Crystal record: FeOs2RuAl8 (Pm)

This crystal was modelled from RuAl2 (Fddd) by relaxing it anew from a structure of space group Pnma, then making a 1 + 1 superlattice of Ru and Os (010) planes, then replacing 50% of the Ru by Fe in an ordered pattern.

Structure relaxed by r2SCAN in our DFT code. Also run on that structure: the hybrid HSE06 (our DFT code).

Computing times, on virtual CPUs of a shared AMD EPYC server
Method | k-points | One run
r2SCAN (our DFT code) | 7×6×4 | 3 min on 1 CPU
r2SCAN (VASP) | 7×6×4 | not given
r2SCAN+rVV10 (VASP) | 7×6×4 | not given
rMGGAC (VASP) | 7×6×4 | not given
HISS (our DFT code) | 7×6×4 | 2.6 min on 8 CPUs
HSE06 (our DFT code) | 7×6×4 | 1.9 min on 8 CPUs
PBEsol+DMFT (w2dynamics) | 8×8×4 | not given
One run is the wall time to compute the 12-atom cell from scratch, at fixed geometry with those k-points, plus any analysis of its bands, orbitals and charges, which differs between methods. DMFT's k-points and times are for primitive cells, which can have fewer atoms, and one run covers its bands and all the iterations of its loop.

r2SCAN tends to overstate a metal's moments. HSE06 tends to make a metal's bands too wide and its moments too large, so a GGA is often nearer to measurement. The density of states is a broadened average over interpolated bands, and can be 20% or more from the value at the Fermi level itself. Bulk FeOs2RuAl8 was computed with parallel spins. At its relaxed geometry under PBEsol, the lower of two antiparallel starts ends within 15 meV per magnetic atom, so the true order is left open. That test may not hold for r2SCAN, which finds much larger moments.

The crystal is monoclinic, Pm (No. 6), with a = 5.049 Å, b = 4.119 Å, c = 7.950 Å, β = 92.2°. Its sites are Al 1b (0.398, 1/2, 0.307), 1a (0.614, 0, 0.692), 1a (0.116, 0, 0.794), 1b (0.890, 1/2, 0.205), 1b (0.351, 1/2, 0.959), 1a (0.656, 0, 0.048), 1a (0.144, 0, 0.449), 1b (0.834, 1/2, 0.543); Os 1b (0.334, 1/2, 0.632), 1b (0.845, 1/2, 0.878); Fe 1a (0.658, 0, 0.370); Ru 1a (0.161, 0, 0.123).

Formation energy (eV/atom): r2SCAN gives −0.467
Spin moment per atom (μB): r2SCAN gives 0.11, HSE06 gives 0.16
Volume per atom (Å³): r2SCAN gives 13.77
Density of states within 0.4 eV of E_F (states/eV per atom): r2SCAN gives 0.28, HSE06 gives 0.21

It has no band gap in r2SCAN. It has none in HISS or HSE06 either. Dynamical mean-field theory (PBEsol+DMFT in w2dynamics; U = 6.6 eV and J = 0.82 eV on Fe d; U = 4.7 eV and J = 0.62 eV on Ru d) describes the paramagnet at 600 K. Such results depend on U and J. The paramagnet is a Fermi liquid. It has a mass enhancement of 1.5 and no large unscreened d moment.

At 0 K, the machine-learned potential PET-OMat-S finds no imaginary vibration in a supercell of 48 atoms. Its r2SCAN energy of mixing from OsRuAl4 and FeOsAl4 in the Pmc21 structure is −8 meV/atom.